Co2Mn3O8 (P63mc)

This crystal was modelled from Mg2Mo3O8 (P63mc) by replacing Mo by Mn, then replacing Mg by Co.

Structure relaxed by PBEsol in our DFT code. Relaxed separately: the machine-learned potential SevenNet-l3i5 and BEEF-vdW (VASP).

Computing times, on virtual CPUs of a shared AMD EPYC server
Method | k-points | One run
PBEsol (our DFT code) | 4×4×2 | 52 s on 1 CPU
BEEF-vdW (VASP) | 4×4×2 | not given
r2SCAN (our DFT code) | 4×4×2 | 60 s on 1 CPU
HSE06 (VASP) | 2×2×1 | not given
SevenNet-l3i5 | n/a | 1 s on 1 CPU
One run is the wall time to compute the 26-atom cell from scratch, at fixed geometry with those k-points, plus any analysis of its bands, orbitals and charges, which differs between methods.

The formation energy's elemental references include antiferromagnetic fcc Mn. BEEF-vdW is a GGA with nonlocal correlation for dispersion forces, fitted with surface chemistry in mind. Bulk Co2Mn3O8 was computed with parallel spins. At its relaxed geometry under PBEsol, the lower of two antiparallel starts ends about 55 meV per magnetic atom lower, so the moment, gap and stability given are not the ground state's.

data_Co2Mn3O8
_symmetry_space_group_name_H-M 'P63mc'
_symmetry_Int_Tables_number 186
_cell_length_a 5.632
_cell_length_b 5.632
_cell_length_c 8.864
_cell_angle_alpha 90
_cell_angle_beta 90
_cell_angle_gamma 120
loop_
_atom_site_label
_atom_site_fract_x
_atom_site_fract_y
_atom_site_fract_z
O1 0 0 0.0905
O2 0.6667 0.3333 0.3095
O3 0.1677 0.3355 0.3064
O4 0.5196 0.0392 0.0661
Co1 0.3333 0.6667 0.0221
Co2 0.3333 0.6667 0.4205
Mn1 0.3281 0.1641 0.1993

Property | Method and value
Formation energy (eV/atom) | PBEsol gives −1.466, BEEF-vdW gives −1.462
Spin moment per atom (μB) | PBEsol gives 0.85, BEEF-vdW gives 0.85
Volume per atom (Å³) | PBEsol gives 9.37, SevenNet-l3i5 gives 10.68, BEEF-vdW gives 10.01
Bulk modulus (GPa) | PBEsol gives 204, SevenNet-l3i5 gives 120

It has no band gap in PBEsol. Local-orbital LDA in the program CP2K has no result, as it didn't converge within the allowed steps. The hybrid r2SCAN0 in our DFT code has no result, as its electronic state failed the program's own checks.

At 0 K, PBEsol finds no imaginary vibration at the zone centre.